Monoclinic NiSnV2O8 from first principles

The starting structure is that of CrVO4 (Cmcm), with Cr replaced by equal parts of Ni and Sn in one ordered arrangement.

Method
VASP relaxed the cell in PBE, with PBE PAW potentials (O, V_sv, Ni, Sn_d), a 520 eV cutoff, Gaussian smearing of 0.1 eV. That geometry also served for rSCAN (VASP). A copy was also relaxed with the machine-learned potential PET-OMat-S.

Computing times, on virtual CPUs of a shared server
Method | k-points | One run
PBE (VASP) | 6×6×5 | 3.9 min on 8 CPUs
rSCAN (VASP) | 6×6×5 | 7.3 min on 16 CPUs
PET-OMat-S | n/a | under 1 s on 1 CPU
One run is the wall time to compute the 12-atom cell from scratch, at fixed geometry with those k-points, plus any analysis of its bands, orbitals and charges, which differs between methods.

The spins were started parallel, and another order may lie lower.

Properties
Property | Method and value
Band gap (eV) | PBE gives 1.46, rSCAN gives 2.21
Formation energy (eV/atom) | PBE gives −1.905
Spin moment per atom (μB) | PBE gives 0.17, rSCAN gives 0.17
Volume per atom (Å³) | PBE gives 12.84, PET-OMat-S gives 13.10
Bulk modulus (GPa) | PET-OMat-S gives 77

In PBE the valence edge is mainly Ni d; the conduction edge is mainly Ni d. Local-orbital LDA in the program SIESTA disagrees on the volume per atom, giving 11.80 Å³.

Stability
At 0 K, PET-OMat-S finds no imaginary vibration in a supercell of 48 atoms.

Structure
The crystal is monoclinic (C2/m). Its primitive cell in POSCAR format:
NiSnV2O8
1.0
4.243 -2.8588 -0.0531
4.243 2.8588 -0.0531
-0.0779 0 6.3537
O V Ni Sn
8 2 1 1
Direct
0.2123 0.7361 0.25
0.7877 0.2639 0.75
0.2639 0.7877 0.75
0.7361 0.2123 0.25
0.2434 0.2434 0.4655
0.7661 0.7661 0.9586
0.7566 0.7566 0.5345
0.2339 0.2339 0.0414
0.6447 0.6447 0.7525
0.3553 0.3553 0.2475
0 0 0
0 0 0.5